Relaxed structures: In2GaAl2As5

Films of In2GaAl2As5 with (11-20) faces were cut to different thicknesses. Each has the bulk's composition, and bare surfaces. Indices refer to the conventional cell of the ordered crystal (R3m). The in-plane lattice was held at the bulk's, and all atoms relaxed.

In2GaAl2As5 (R3m), relaxed in PBEsol (VASP):
{"group": "R3m", "cell": {"a": 4.129, "c": 50.664}, "sites": [["Al", "3a", 0, 0, 0.6472], ["Al", "3a", 0, 0, 0.8531], ["As", "3a", 0, 0, 0.2013], ["As", "3a", 0, 0, 0.4003], ["As", "3a", 0, 0, 0.5986], ["As", "3a", 0, 0, 0.8047], ["As", "3a", 0, 0, 0.9954], ["Ga", "3a", 0, 0, 0.2499], ["In", "3a", 0, 0, 0.0474], ["In", "3a", 0, 0, 0.4519]]}

The (11-20) surface of In2GaAl2As5 (R3m), 4.1 Å film, relaxed in PBEsol (VASP):
20
Lattice="17.059 0.0006 0 -0.9994 7.0801 0 0 0 15.0696" pbc="T T F"
As 13.347 0.911 6.089
As 9.217 4.99 6.127
As 6.365 2.211 6.346
As -0.519 3.851 6.322
As 2.42 6.564 6.367
In 11.079 0.15 7.175
Al 7.135 4.356 7.236
Ga 4.215 1.594 7.288
In 14.225 3.073 7.279
Al 0.27 5.934 7.334
Al 0.769 2.394 7.734
Al 7.635 0.816 7.837
Ga 3.715 5.134 7.782
In 13.725 6.613 7.792
In 10.579 3.69 7.899
As -0.018 0.311 8.746
As 2.919 3.024 8.701
As 5.864 5.751 8.726
As 9.716 1.45 8.947
As 12.849 4.451 8.984

The (11-20) surface of In2GaAl2As5 (R3m), 6.2 Å film, relaxed in PBEsol (VASP):
30
Lattice="17.059 0.0006 0 -0.9994 7.0801 0 0 0 17.1339" pbc="T T F"
As 13.589 0.66 6.123
As 9.322 4.824 6.133
As -0.276 3.624 6.342
As 6.483 2.09 6.352
As 2.603 6.389 6.355
In 11.091 0.163 6.748
In 14.261 3.085 6.81
Ga 4.193 1.594 6.98
Al 7.073 4.392 6.952
Al 0.299 5.904 6.998
As 0.023 0.247 8.567
Al 7.247 1.219 8.568
As 9.717 1.477 8.568
Al 0.449 2.742 8.567
As 2.924 3.003 8.567
In 10.167 4.071 8.569
As 12.819 4.417 8.569
Ga 3.374 5.476 8.567
As 5.852 5.806 8.568
In 13.413 6.988 8.568
Al 0.299 5.904 10.136
Ga 4.193 1.595 10.154
Al 7.073 4.392 10.184
In 14.261 3.085 10.326
In 11.091 0.163 10.388
As 6.482 2.091 10.784
As -0.275 3.623 10.793
As 2.603 6.39 10.779
As 13.589 0.659 11.013
As 9.321 4.824 11.004

The (11-20) surface of In2GaAl2As5 (R3m), 8.3 Å film, relaxed in PBEsol (VASP):
40
Lattice="17.059 0.0006 0 -0.9994 7.0801 0 0 0 19.1982" pbc="T T F"
As 13.573 0.674 6.013
As 9.296 4.835 6.049
As -0.246 3.626 6.348
As 6.458 2.097 6.372
As 2.607 6.394 6.401
In 11.132 0.109 6.819
In 14.328 3.009 6.912
Ga 4.218 1.561 7.134
Al 7.127 4.352 7.062
Al 0.354 5.853 7.164
In 10.303 3.973 8.341
In 13.483 6.886 8.345
Al 7.325 1.14 8.471
Al 0.501 2.66 8.486
Ga 3.459 5.405 8.5
As 0.045 0.2 8.647
As 9.771 1.426 8.607
As 12.904 4.349 8.619
As 5.91 5.754 8.649
As 2.958 2.962 8.665
As 2.459 6.502 10.535
As 13.404 0.809 10.581
As 6.41 2.214 10.551
As -0.455 3.74 10.553
As 9.271 4.966 10.592
Ga 3.959 1.865 10.7
Al 6.825 4.68 10.729
Al 0.001 6.2 10.713
In 10.803 0.433 10.859
In 13.983 3.346 10.854
Al 0.853 2.313 12.036
Al 7.626 0.812 12.138
Ga 3.718 5.101 12.065
In 13.829 6.549 12.288
In 10.632 3.649 12.381
As 3.107 2.854 12.799
As 5.959 5.637 12.829
As 0.254 0.086 12.852
As 9.796 1.295 13.151
As 13.073 4.215 13.187
